Relaxed structures: Fe3Sn

In Fe3Sn, one Fe atom in 18 was replaced by Ga or Pt. All runs used one cell of 24 atoms, in which the atoms and the lattice relaxed.

Ga substituting for Fe in Fe3Sn (P63/mmc), 1 in 18, spin-polarized, relaxed in PBEsol:
24
Lattice="-5.4023 0 -4.2554 2.6978 4.6644 -4.2511 2.6978 -4.6644 -4.2511" pbc="T T T"
Fe -1.24 -0.723 -9.57
Fe 1.23 -0.727 -9.575
Fe 0.011 1.411 -9.565
Fe -1.31 0.782 -7.462
Fe -1.488 -3.969 -7.433
Sn -2.773 -1.559 -7.434
Sn 2.765 -1.559 -7.45
Ga -0.004 -1.259 -7.442
Fe 4.195 0.68 -7.417
Fe 1.302 0.782 -7.422
Sn -0.004 3.109 -7.442
Fe -2.673 3.215 -7.441
Fe 2.697 -3.227 -5.314
Sn 0.01 -3.149 -5.293
Fe -4.197 -0.71 -5.311
Fe -1.238 -0.727 -5.309
Fe 1.232 -0.723 -5.314
Fe -0.019 1.411 -5.319
Sn -2.715 1.516 -5.34
Sn 2.697 1.546 -5.314
Fe 1.492 3.954 -5.322
Fe -0.032 -1.449 -3.192
Fe -1.217 0.696 -3.2
Fe 1.199 0.68 -3.212

Pt substituting for Fe in Fe3Sn (P63/mmc), 1 in 18, spin-polarized, relaxed in PBEsol:
24
Lattice="-5.3854 0 -4.289 2.6915 4.6535 -4.2875 2.6915 -4.6535 -4.2875" pbc="T T T"
Fe -1.242 -0.685 -9.678
Fe 1.232 -0.681 -9.676
Fe -0.002 1.427 -9.646
Fe -1.508 -3.963 -7.503
Pt -0.001 -1.595 -7.504
Sn -2.726 -1.538 -7.5
Sn 2.724 -1.538 -7.508
Fe -1.233 0.747 -7.52
Fe 1.231 0.747 -7.488
Fe 4.158 0.719 -7.486
Sn -0.001 3.116 -7.504
Fe -2.674 3.225 -7.518
Fe 2.691 -3.238 -5.36
Fe -4.164 -0.702 -5.362
Fe 0 1.427 -5.362
Sn -2.697 1.528 -5.424
Sn 2.691 1.562 -5.36
Fe 1.469 3.952 -5.359
Sn 0.002 -3.126 -5.297
Fe -1.235 -0.681 -5.332
Fe 1.239 -0.685 -5.33
Fe -0.021 -1.429 -3.203
Fe -1.187 0.69 -3.218
Fe 1.225 0.719 -3.233
